Relaxed structures: TiRu5Al4

One point defect at a time was put into TiRu5Al4: Ru-on-Al antisite (site 1 of 2); Al vacancy (site 2 of 2); Ru vacancy (site 1 of 3). The perfect cell has 40 atoms. Its lattice was held, and the atoms relaxed.

A neutral Ru-on-Al antisite (site 1 of 2) in TiRu5Al4 (P4/mmm), 40-atom cell, relaxed in r2SCAN:
{"group": "I4mm", "cell": {"a": 6.013, "c": 29.898}, "sites": [["Al", "2a", 0, 0, 0.2005], ["Al", "2a", 0, 0, 0.3003], ["Al", "2a", 0, 0, 0.3979], ["Al", "2a", 0, 0, 0.6009], ["Al", "2a", 0, 0, 0.7024], ["Al", "2a", 0, 0, 0.7996], ["Al", "2a", 0, 0, 0.8983], ["Al", "4b", 0, 0.5, 0.1011], ["Al", "4b", 0, 0.5, 0.2007], ["Al", "4b", 0, 0.5, 0.2997], ["Al", "4b", 0, 0.5, 0.3985], ["Ru", "2a", 0, 0, 0.1033], ["Ru", "8c", 0.2482, 0.2482, 0.6504], ["Ru", "8c", 0.2492, 0.2492, 0.2498], ["Ru", "8c", 0.2493, 0.2493, 0.5506], ["Ru", "8c", 0.2496, 0.2496, 0.8498], ["Ru", "8c", 0.2498, 0.2498, 0.4494], ["Ti", "2a", 0, 0, 0.4985], ["Ti", "2a", 0, 0, 0.9995], ["Ti", "4b", 0, 0.5, 0.4995]]}

A neutral Ru-on-Al antisite (site 1 of 2) in TiRu5Al4 (P4/mmm), 40-atom cell, relaxed in PBEsol:
{"group": "I4mm", "cell": {"a": 5.992, "c": 29.827}, "sites": [["Al", "2a", 0, 0, 0.2001], ["Al", "2a", 0, 0, 0.3002], ["Al", "2a", 0, 0, 0.3983], ["Al", "2a", 0, 0, 0.6007], ["Al", "2a", 0, 0, 0.7022], ["Al", "2a", 0, 0, 0.7997], ["Al", "2a", 0, 0, 0.8987], ["Al", "4b", 0, 0.5, 0.1009], ["Al", "4b", 0, 0.5, 0.2006], ["Al", "4b", 0, 0.5, 0.2998], ["Al", "4b", 0, 0.5, 0.3988], ["Ru", "2a", 0, 0, 0.1027], ["Ru", "8c", 0.2481, 0.2481, 0.6502], ["Ru", "8c", 0.2492, 0.2492, 0.5504], ["Ru", "8c", 0.2492, 0.2492, 0.2498], ["Ru", "8c", 0.2496, 0.2496, 0.8499], ["Ru", "8c", 0.2498, 0.2498, 0.4497], ["Ti", "2a", 0, 0, 0.4985], ["Ti", "2a", 0, 0, 0.9997], ["Ti", "4b", 0, 0.5, 0.4996]]}

A neutral Al vacancy (site 2 of 2) in TiRu5Al4 (P4/mmm), 40-atom cell, relaxed in r2SCAN:
{"group": "I4mm", "cell": {"a": 6.013, "c": 29.898}, "sites": [["Al", "2a", 0, 0, 0.1006], ["Al", "2a", 0, 0, 0.3012], ["Al", "2a", 0, 0, 0.3978], ["Al", "2a", 0, 0, 0.6042], ["Al", "2a", 0, 0, 0.7005], ["Al", "2a", 0, 0, 0.7964], ["Al", "2a", 0, 0, 0.899], ["Al", "4b", 0, 0.5, 0.1017], ["Al", "4b", 0, 0.5, 0.2002], ["Al", "4b", 0, 0.5, 0.2995], ["Al", "4b", 0, 0.5, 0.3985], ["Ru", "8c", 0.2419, 0.2419, 0.2486], ["Ru", "8c", 0.2435, 0.2435, 0.1517], ["Ru", "8c", 0.2472, 0.2472, 0.849], ["Ru", "8c", 0.2486, 0.2486, 0.5515], ["Ru", "8c", 0.2497, 0.2497, 0.4491], ["Ti", "2a", 0, 0, 0.0004], ["Ti", "2a", 0, 0, 0.5], ["Ti", "4b", 0, 0.5, 0.0002]]}

A neutral Al vacancy (site 2 of 2) in TiRu5Al4 (P4/mmm), 40-atom cell, relaxed in PBEsol:
{"group": "I4mm", "cell": {"a": 5.992, "c": 29.827}, "sites": [["Al", "2a", 0, 0, 0.1005], ["Al", "2a", 0, 0, 0.3011], ["Al", "2a", 0, 0, 0.3981], ["Al", "2a", 0, 0, 0.604], ["Al", "2a", 0, 0, 0.7005], ["Al", "2a", 0, 0, 0.7963], ["Al", "2a", 0, 0, 0.8992], ["Al", "4b", 0, 0.5, 0.1015], ["Al", "4b", 0, 0.5, 0.2001], ["Al", "4b", 0, 0.5, 0.2994], ["Al", "4b", 0, 0.5, 0.3987], ["Ru", "8c", 0.2413, 0.2413, 0.2485], ["Ru", "8c", 0.2433, 0.2433, 0.1516], ["Ru", "8c", 0.2471, 0.2471, 0.8491], ["Ru", "8c", 0.2487, 0.2487, 0.5512], ["Ru", "8c", 0.2496, 0.2496, 0.4494], ["Ti", "2a", 0, 0, 0.0005], ["Ti", "2a", 0, 0, 0.5], ["Ti", "4b", 0, 0.5, 0.0003]]}

A neutral Ru vacancy (site 1 of 3) in TiRu5Al4 (P4/mmm), 40-atom cell, relaxed in r2SCAN:
{"group": "I4/mmm", "cell": {"a": 6.013, "c": 29.898}, "sites": [["Al", "16m", 0.2483, 0.2483, 0.0495], ["Al", "16m", 0.2499, 0.2499, 0.3516], ["Ru", "2a", 0, 0, 0], ["Ru", "4c", 0, 0.5, 0], ["Ru", "4e", 0, 0, 0.1004], ["Ru", "4e", 0, 0, 0.1991], ["Ru", "4e", 0, 0, 0.3012], ["Ru", "4e", 0, 0, 0.4012], ["Ru", "8g", 0, 0.5, 0.0988], ["Ru", "8g", 0, 0.5, 0.1991], ["Ti", "8f", 0.25, 0.25, 0.25]]}

A neutral Ru vacancy (site 1 of 3) in TiRu5Al4 (P4/mmm), 40-atom cell, relaxed in PBEsol:
{"group": "I4/mmm", "cell": {"a": 5.992, "c": 29.827}, "sites": [["Al", "16m", 0.2496, 0.2496, 0.1486], ["Al", "16m", 0.2498, 0.2498, 0.4507], ["Ru", "2a", 0, 0, 0], ["Ru", "4c", 0, 0.5, 0], ["Ru", "4e", 0, 0, 0.1001], ["Ru", "4e", 0, 0, 0.1993], ["Ru", "4e", 0, 0, 0.3009], ["Ru", "4e", 0, 0, 0.4006], ["Ru", "8g", 0, 0.5, 0.0989], ["Ru", "8g", 0, 0.5, 0.1994], ["Ti", "8f", 0.25, 0.25, 0.25]]}
